Tetragonal YTi2AlN4 from first principles

YTi2AlN4 was derived from Ga3AlN4 (P-43m) by replacing Ga by Y, then replacing 66.7% of the Y by Ti in an ordered pattern.

How was it computed?
Structure relaxed by PBEsol in the program VASP. Also run on that structure: r2SCAN (VASP). Relaxed separately: the machine-learned potential PET-MAD-S 1.6.

Computing times, on virtual CPUs of a shared server
Method | k-points | One run
PBEsol (VASP) | 7×7×7 | 80 s on 1 CPU
r2SCAN (VASP) | 7×7×7 | 4.3 min on 1 CPU
PET-MAD-S 1.6 | n/a | under 1 s on 1 CPU
One run is the wall time to compute the 8-atom cell from scratch, at fixed geometry with those k-points, plus any analysis of its bands, orbitals and charges, which differs between methods.

The density of states is a broadened average over interpolated bands, and can be 20% or more from the value at the Fermi level itself.

What does the calculation predict?
Method | Formation energy (eV/atom) | Volume per atom (Å³) | Bulk modulus (GPa) | Density of states within 0.4 eV of E_F (states/eV per atom)
PBEsol | −1.359 | 12.81 | n/a | 0.50
PET-MAD-S 1.6 | −1.508 | 12.93 | 176 | n/a
r2SCAN | n/a | n/a | n/a | 0.45

It has no band gap in PBEsol, and the states at the Fermi level are mainly Ti d.

What is known of its stability?
At 0 K, PET-MAD-S 1.6 finds no imaginary vibration in a supercell of 64 atoms. Its PBEsol energy of mixing from Y3AlN4 and Ti3AlN4 in the P-43m structure is +58 meV/atom.

Where are the atoms?
data_YTi2AlN4
_symmetry_space_group_name_H-M 'P-42m'
_symmetry_Int_Tables_number 111
_cell_length_a 4.679
_cell_length_b 4.679
_cell_length_c 4.681
_cell_angle_alpha 90
_cell_angle_beta 90
_cell_angle_gamma 90
loop_
_atom_site_label
_atom_site_fract_x
_atom_site_fract_y
_atom_site_fract_z
N1 0.2247 0.2247 0.732
Al1 0 0 0
Ti1 0 0.5 0.5
Y1 0.5 0.5 0